Trigonal Li2AuAgCd4 from first principles

The starting structure is that of AuAgCd2 (Fm-3m), with half of the Au replaced by Li and half of the Ag replaced by Li in one ordered arrangement.

How was it computed?
GPAW relaxed the cell in PBE, with GPAW's PBE PAW data sets, plane waves to 550 eV, Gaussian smearing of 0.1 eV. A copy was also relaxed with the machine-learned potential PET-OMAD-S and rSCAN (VASP).

Computing times, on virtual CPUs of a shared server
Method | k-points | One run
PBE (GPAW) | 9×9×9 | 3.1 min on 8 CPUs
rSCAN (VASP) | 9×9×9 | not given
PET-OMAD-S | n/a | under 1 s on 1 CPU
One run is the wall time to compute the 8-atom cell from scratch, at fixed geometry with those k-points, plus any analysis of its bands, orbitals and charges, which differs between methods.

The density of states is a broadened average over interpolated bands, and can be 20% or more from the value at the Fermi level itself.

Where are the atoms?
Trigonal, R3m (No. 160, hexagonal axes), with a = 4.730 Å, c = 23.263 Å
Li 3a (0, 0, 0.0022), 3a (0, 0, 0.2485)
Ag 3a (0, 0, 0.5027)
Cd 3a (0, 0, 0.3729), 3a (0, 0, 0.1251), 3a (0, 0, 0.8772), 3a (0, 0, 0.6245)
Au 3a (0, 0, 0.7469)

What does the calculation predict?
Formation energy (eV/atom): PBE gives −0.234, PET-OMAD-S gives −0.237
Volume per atom (Å³): PBE gives 18.78, PET-OMAD-S gives 17.64, rSCAN gives 18.32
Bulk modulus (GPa): PET-OMAD-S gives 63
Density of states at E_F (states/eV per atom): PBE gives 0.29, rSCAN gives 0.27

It has no band gap in PBE.

What is known of its stability?
At 0 K, PET-OMAD-S finds no imaginary vibration in a supercell of 64 atoms.